Computed properties of BaCuBiTe3 (P21/m)

The starting structure is a calculated one from the Alexandria database (agm005034757).

Method
Our DFT code relaxed the cell in HSE06, with our DFT code's soft PAW datasets, plane waves to 420 eV, Gaussian smearing of 0.02 eV. That geometry also served for r2SCAN+SOC (our DFT code). A copy was also relaxed with r2SCAN (our DFT code).

Computing times, on virtual CPUs of a shared AMD EPYC server
Method | k-points | One run
HSE06 (our DFT code) | 3×6×3 | 60 s on 6 CPUs
HSE06 (VASP) | 2×4×2 | not given
r2SCAN (our DFT code) | 3×6×3 | 85 s on 1 CPU
r2SCAN+SOC (our DFT code) | 3×6×3 | 88 s on 6 CPUs
One run is the wall time to compute the 12-atom cell from scratch, at fixed geometry with those k-points, plus any analysis of its bands, orbitals and charges, which differs between methods. Semilocal runs correct the energies, forces and stresses of HSE06 (VASP) for a coarse k-mesh, and a single run's time leaves them out.

Structure
The crystal is monoclinic (P21/m). Its primitive cell in extended XYZ format, in Å:
12
Lattice="9.5599 0 -0.0442 0 4.4682 0 -2.2437 0 9.5271" pbc="T T T"
Cu -0.62 3.351 5.467
Cu 7.936 1.117 4.016
Te -0.861 3.351 8.252
Te 8.177 1.117 1.231
Te 3.492 3.351 7.857
Te 3.825 1.117 1.626
Te 6.46 3.351 4.51
Te 0.856 1.117 4.973
Ba 1.134 3.351 2.351
Ba 6.183 1.117 7.132
Bi 6.019 3.351 1.424
Bi 1.297 1.117 8.059

Bi has 6 Te at 3.11 to 3.14 Å.

Properties
Band gap (eV): HSE06 gives 1.21, r2SCAN gives 0.70, r2SCAN+SOC gives 0.08
Formation energy (eV/atom): HSE06 gives −0.836, r2SCAN gives −0.814
Volume per atom (Å³): HSE06 gives 33.88, r2SCAN gives 34.06
Harmonic-mean electron mass (m_e): r2SCAN gives 0.245

In HSE06 the gap is indirect; the valence edge is mainly Te p and Cu d; the conduction edge is mainly Bi p and Te s.

Stability
At 0 K, PBEsol in our DFT code finds no imaginary vibration at the zone centre.